Relaxed structures: YSc2N3

Biaxial strain was applied to YSc2N3 in the (100) plane. Positive strain is tensile. Indices refer to the conventional cell of the ordered crystal (C2/m). On the cubic axes of the simpler crystal in which Sc and Y aren't told apart, (100) is of the type {111}. The atoms and the rest of the lattice relaxed, so that the only stress is the imposed one.

YSc2N3 (C2/m), relaxed in r2SCAN (VASP):
{"group": "C2/m", "cell": {"a": 17.068, "b": 3.285, "c": 5.692, "beta": 109.48}, "sites": [["N", "4i", 0.0797, 0.5, 0.7412], ["N", "4i", 0.0805, 0, 0.252], ["N", "4i", 0.2474, 0, 0.7317], ["Sc", "2b", 0, 0.5, 0], ["Sc", "2c", 0, 0, 0.5], ["Sc", "4i", 0.1655, 0.5, 0.4974], ["Y", "4i", 0.1647, 0, 0.9997]]}

YSc2N3 (C2/m), +1% biaxial strain in the (100) plane, relaxed in r2SCAN (VASP):
{"group": "C2/m", "cell": {"a": 17.018, "b": 3.318, "c": 5.75, "beta": 109.73}, "sites": [["N", "4i", 0.0799, 0.5, 0.7414], ["N", "4i", 0.0804, 0, 0.2518], ["N", "4i", 0.2476, 0, 0.7318], ["Sc", "2b", 0, 0.5, 0], ["Sc", "2c", 0, 0, 0.5], ["Sc", "4i", 0.1657, 0.5, 0.4972], ["Y", "4i", 0.1646, 0, 0.9997]]}

YSc2N3 (C2/m), +2% biaxial strain in the (100) plane, relaxed in r2SCAN (VASP):
{"group": "C2/m", "cell": {"a": 16.97, "b": 3.351, "c": 5.807, "beta": 109.99}, "sites": [["N", "4i", 0.08, 0.5, 0.7416], ["N", "4i", 0.0804, 0, 0.2516], ["N", "4i", 0.2478, 0, 0.7318], ["Sc", "2b", 0, 0.5, 0], ["Sc", "2c", 0, 0, 0.5], ["Sc", "4i", 0.1658, 0.5, 0.497], ["Y", "4i", 0.1645, 0, 0.9996]]}

YSc2N3 (C2/m), +2% biaxial strain in the (100) plane, relaxed in PBE (Quantum ESPRESSO):
{"group": "C2/m", "cell": {"a": 16.985, "b": 3.354, "c": 5.811, "beta": 109.99}, "sites": [["N", "4i", 0.0799, 0.5, 0.7413], ["N", "4i", 0.0803, 0, 0.2517], ["N", "4i", 0.2478, 0, 0.7313], ["Sc", "2b", 0, 0.5, 0], ["Sc", "2c", 0, 0, 0.5], ["Sc", "4i", 0.1658, 0.5, 0.4969], ["Y", "4i", 0.1645, 0, 0.9996]]}

YSc2N3 (C2/m), +3% biaxial strain in the (100) plane, relaxed in r2SCAN (VASP):
{"group": "C2/m", "cell": {"a": 16.921, "b": 3.383, "c": 5.864, "beta": 110.25}, "sites": [["N", "4i", 0.0802, 0.5, 0.7418], ["N", "4i", 0.0803, 0, 0.2513], ["N", "4i", 0.248, 0, 0.7317], ["Sc", "2b", 0, 0.5, 0], ["Sc", "2c", 0, 0, 0.5], ["Sc", "4i", 0.1659, 0.5, 0.4967], ["Y", "4i", 0.1645, 0, 0.9996]]}

YSc2N3 (C2/m), +3% biaxial strain in the (100) plane, relaxed in PBE (Quantum ESPRESSO):
{"group": "C2/m", "cell": {"a": 16.937, "b": 3.386, "c": 5.868, "beta": 110.25}, "sites": [["N", "4i", 0.08, 0.5, 0.7416], ["N", "4i", 0.0803, 0, 0.2514], ["N", "4i", 0.248, 0, 0.7313], ["Sc", "2b", 0, 0.5, 0], ["Sc", "2c", 0, 0, 0.5], ["Sc", "4i", 0.1659, 0.5, 0.4966], ["Y", "4i", 0.1644, 0, 0.9996]]}

YSc2N3 (C2/m), +3% biaxial strain in the (100) plane, other dimensions held, relaxed in r2SCAN (VASP):
{"group": "C2/m", "cell": {"a": 17.126, "b": 3.383, "c": 5.864, "beta": 110.01}, "sites": [["N", "4i", 0.0801, 0.5, 0.7421], ["N", "4i", 0.0805, 0, 0.2513], ["N", "4i", 0.248, 0, 0.732], ["Sc", "2b", 0, 0.5, 0], ["Sc", "2c", 0, 0, 0.5], ["Sc", "4i", 0.1661, 0.5, 0.4969], ["Y", "4i", 0.1644, 0, 0.9993]]}

YSc2N3 (C2/m), +3% biaxial strain in the (100) plane, other dimensions held, relaxed in PBE (Quantum ESPRESSO):
{"group": "C2/m", "cell": {"a": 17.138, "b": 3.386, "c": 5.868, "beta": 110.02}, "sites": [["N", "4i", 0.0799, 0.5, 0.7418], ["N", "4i", 0.0804, 0, 0.2514], ["N", "4i", 0.2479, 0, 0.7315], ["Sc", "2b", 0, 0.5, 0], ["Sc", "2c", 0, 0, 0.5], ["Sc", "4i", 0.1661, 0.5, 0.4968], ["Y", "4i", 0.1643, 0, 0.9993]]}
